Trigonal RbNaSn2Cl6 from first principles

RbNaSn2Cl6 was built from KNaSn2Cl6 (R3) by replacing K by Rb.

Our DFT code relaxed the cell in r2SCAN, with our DFT code's soft PAW datasets, plane waves to 500 eV, Gaussian smearing of 0.02 eV. That geometry also served for the hybrid HSE06 (VASP). A copy was also relaxed with PBEsol (our DFT code) and the machine-learned potential PET-MAD-S 1.6.

Computing times, on virtual CPUs of a shared AMD EPYC server
Method | k-points | One run
r2SCAN (our DFT code) | 5×5×5 | 1.7 min on 1 CPU
PBEsol (our DFT code) | 5×5×5 | 42 s on 1 CPU
rSCAN (VASP) | 5×5×5 | not given
B3PW91 (VASP) | 3×3×3 | not given
HSE06 (VASP) | 3×3×3 | not given
PET-MAD-S 1.6 | n/a | under 1 s on 1 CPU
One run is the wall time to compute the 10-atom cell from scratch, at fixed geometry with those k-points, plus any analysis of its bands, orbitals and charges, which differs between methods.

Property | Method and value
Band gap (eV) | r2SCAN gives 3.57, HSE06 gives 4.03, PBEsol gives 2.37
Formation energy (eV/atom) | r2SCAN gives −1.548, PBEsol gives −1.407, PET-MAD-S 1.6 gives −1.557
Volume per atom (Å³) | r2SCAN gives 32.60, PBEsol gives 30.75, PET-MAD-S 1.6 gives 32.78
Mean static permittivity | r2SCAN gives 8.0, PBEsol gives 19.0
Bulk modulus (GPa) | PBEsol gives 13, PET-MAD-S 1.6 gives 7
Harmonic-mean electron mass (m_e) | r2SCAN gives 0.948, PBEsol gives 1.287
Harmonic-mean hole mass (m_e) | r2SCAN gives 1.17, PBEsol gives 0.58

In r2SCAN the gap is nearly direct; the valence edge is mainly Cl p and Sn s; the conduction edge is mainly Sn p.

At 0 K, r2SCAN finds no imaginary vibration at the zone centre.

Trigonal, R3 (No. 146, hexagonal axes), with a = 7.797 Å, c = 18.575 Å
Na 3a (0, 0, 0.5142)
Cl 9b (0.2897, 0.3895, 0.2953), 9b (0.0343, 0.2900, 0.1213)
Rb 3a (0, 0, 0.9802)
Sn 3a (0, 0, 0.7147), 3a (0, 0, 0.2015)

Rb has 6 Cl at 3.20 to 3.38 Å; Na has 6 Cl at 2.91 to 2.93 Å; Sn has 6 Cl at 2.57 to 3.34 Å.